Crystal record: Sb2TiScO6 (Pmm2)

Sb2TiScO6 was built from Bi2RuFeO6 (Pmm2; itself made from BiFeO3 by substitution) by replacing Bi by Sb, then replacing Ru by Ti, then replacing Fe by Sc.

VASP relaxed the cell in PBEsol, with PBE PAW potentials (O, Sc_sv, Ti_sv, Sb), a 520 eV cutoff, Gaussian smearing of 0.1 eV. A copy was also relaxed with the machine-learned potential PET-OMat-S.

Computing times, on virtual CPUs of a shared server
Method | k-points | One run
PBEsol (VASP) | 8×4×6 | 2.7 min on 4 CPUs
r2SCAN (VASP) | 8×4×6 | 6.2 min on 6 CPUs
PET-OMat-S | n/a | under 1 s on 1 CPU
One run is the wall time to compute the 10-atom cell from scratch, at fixed geometry with those k-points, plus any analysis of its bands, orbitals and charges, which differs between methods.

A machine-learned potential finds that this structure, once disturbed, distorts and gains at least 70 meV per atom. The density of states is a broadened average over interpolated bands, and can be 20% or more from the value at the Fermi level itself. PBEsol often misses the gap of magnetic compounds like this one. The spins were started parallel, and another order may lie lower.

The crystal is orthorhombic, Pmm2 (No. 25), with a = 3.778 Å, b = 7.549 Å, c = 4.683 Å. Its sites are O 1a (0, 0, 0.158), 2g (0, 0.244, 0.685), 1c (1/2, 0, 0.681), 1b (0, 1/2, 0.102), 1d (1/2, 1/2, 0.683); Sc 1b (0, 1/2, 0.509); Ti 1a (0, 0, 0.530); Sb 2h (1/2, 0.260, 0.941).

Formation energy (eV/atom): PBEsol gives −2.217
Spin moment per atom (μB): PBEsol gives 0.06
Volume per atom (Å³): PBEsol gives 13.36, PET-OMat-S gives 14.11
Density of states at E_F (states/eV per atom): PBEsol gives 0.27

It has no band gap in PBEsol, and the states at the Fermi level are mainly Ti d and Sb p.

At 0 K, PET-OMat-S finds it unstable, with imaginary vibration at the zone centre (down to 118i cm⁻¹).